Relaxed structures: ZrNb2MoN4

Biaxial strain was applied to ZrNb2MoN4 in the (100) plane. Positive strain is tensile. Indices refer to the conventional cell of the ordered crystal (Cm). The atoms and the rest of the lattice relaxed, so that the only stress is the imposed one.

ZrNb2MoN4 (Cm), +1% biaxial strain in the (100) plane, relaxed in r2SCAN (VASP):
{"group": "Cm", "cell": {"a": 12.552, "b": 3.025, "c": 5.146, "beta": 113.52}, "sites": [["Mo", "2a", 0.4985, 0, 0.5243], ["N", "2a", 0.118, 0, 0.4529], ["N", "2a", 0.1259, 0.5, 0.9724], ["N", "2a", 0.3754, 0.5, 0.5299], ["N", "2a", 0.3817, 0, 0.0475], ["Nb", "2a", 0.0013, 0, 0.9724], ["Nb", "2a", 0.2507, 0, 0.2527], ["Zr", "2a", 0.2486, 0.5, 0.7479]]}

ZrNb2MoN4 (Cm), +1% biaxial strain in the (100) plane, relaxed in PBE (VASP):
{"group": "Cm", "cell": {"a": 12.69, "b": 2.996, "c": 5.16, "beta": 113.77}, "sites": [["Mo", "2a", 0.4992, 0, 0.5095], ["N", "2a", 0.1193, 0, 0.451], ["N", "2a", 0.1241, 0.5, 0.9656], ["N", "2a", 0.3767, 0.5, 0.5355], ["N", "2a", 0.3801, 0, 0.0516], ["Nb", "2a", 0.0009, 0, 0.9882], ["Nb", "2a", 0.251, 0, 0.2511], ["Zr", "2a", 0.2488, 0.5, 0.7474]]}

ZrNb2MoN4 (Cm), +2% biaxial strain in the (100) plane, relaxed in r2SCAN (VASP):
{"group": "Cm", "cell": {"a": 12.512, "b": 3.055, "c": 5.197, "beta": 113.79}, "sites": [["Mo", "2a", 0.4984, 0, 0.5267], ["N", "2a", 0.1183, 0, 0.4534], ["N", "2a", 0.1262, 0.5, 0.9734], ["N", "2a", 0.3751, 0.5, 0.5294], ["N", "2a", 0.3816, 0, 0.0465], ["Nb", "2a", 0.0013, 0, 0.9697], ["Nb", "2a", 0.2508, 0, 0.2531], ["Zr", "2a", 0.2484, 0.5, 0.7478]]}

ZrNb2MoN4 (Cm), +2% biaxial strain in the (100) plane, relaxed in PBE (VASP):
{"group": "Cm", "cell": {"a": 12.632, "b": 3.025, "c": 5.211, "beta": 113.96}, "sites": [["Mo", "2a", 0.4989, 0, 0.5163], ["N", "2a", 0.1189, 0, 0.4516], ["N", "2a", 0.1248, 0.5, 0.9681], ["N", "2a", 0.3761, 0.5, 0.5336], ["N", "2a", 0.3809, 0, 0.0502], ["Nb", "2a", 0.001, 0, 0.981], ["Nb", "2a", 0.2509, 0, 0.2516], ["Zr", "2a", 0.2486, 0.5, 0.7477]]}

ZrNb2MoN4 (Cm), +3% biaxial strain in the (100) plane, relaxed in r2SCAN (VASP):
{"group": "Cm", "cell": {"a": 12.474, "b": 3.085, "c": 5.248, "beta": 114.08}, "sites": [["Mo", "2a", 0.4982, 0, 0.5287], ["N", "2a", 0.1188, 0, 0.4542], ["N", "2a", 0.1265, 0.5, 0.9742], ["N", "2a", 0.3746, 0.5, 0.529], ["N", "2a", 0.3815, 0, 0.0456], ["Nb", "2a", 0.0014, 0, 0.9673], ["Nb", "2a", 0.2508, 0, 0.2532], ["Zr", "2a", 0.2482, 0.5, 0.7478]]}

ZrNb2MoN4 (Cm), +3% biaxial strain in the (100) plane, relaxed in PBE (VASP):
{"group": "Cm", "cell": {"a": 12.562, "b": 3.055, "c": 5.262, "beta": 114.08}, "sites": [["Mo", "2a", 0.4986, 0, 0.5233], ["N", "2a", 0.1186, 0, 0.4525], ["N", "2a", 0.1254, 0.5, 0.9708], ["N", "2a", 0.3756, 0.5, 0.5316], ["N", "2a", 0.3814, 0, 0.0484], ["Nb", "2a", 0.0011, 0, 0.9732], ["Nb", "2a", 0.2508, 0, 0.2522], ["Zr", "2a", 0.2484, 0.5, 0.748]]}

ZrNb2MoN4 (Cm), +3% biaxial strain in the (100) plane, other dimensions held, relaxed in r2SCAN (VASP):
{"group": "Cm", "cell": {"a": 12.663, "b": 3.085, "c": 5.248, "beta": 113.94}, "sites": [["Mo", "2a", 0.4981, 0, 0.5284], ["N", "2a", 0.1189, 0, 0.4549], ["N", "2a", 0.1262, 0.5, 0.9728], ["N", "2a", 0.3751, 0.5, 0.5301], ["N", "2a", 0.3814, 0, 0.0453], ["Nb", "2a", 0.0014, 0, 0.9678], ["Nb", "2a", 0.2507, 0, 0.253], ["Zr", "2a", 0.2482, 0.5, 0.7477]]}

ZrNb2MoN4 (Cm), +3% biaxial strain in the (100) plane, other dimensions held, relaxed in PBE (VASP):
{"group": "Cm", "cell": {"a": 12.789, "b": 3.055, "c": 5.262, "beta": 114.11}, "sites": [["Mo", "2a", 0.4986, 0, 0.5196], ["N", "2a", 0.1187, 0, 0.4529], ["N", "2a", 0.1248, 0.5, 0.9685], ["N", "2a", 0.3761, 0.5, 0.5334], ["N", "2a", 0.3812, 0, 0.0488], ["Nb", "2a", 0.0012, 0, 0.9773], ["Nb", "2a", 0.2509, 0, 0.2517], ["Zr", "2a", 0.2485, 0.5, 0.7478]]}
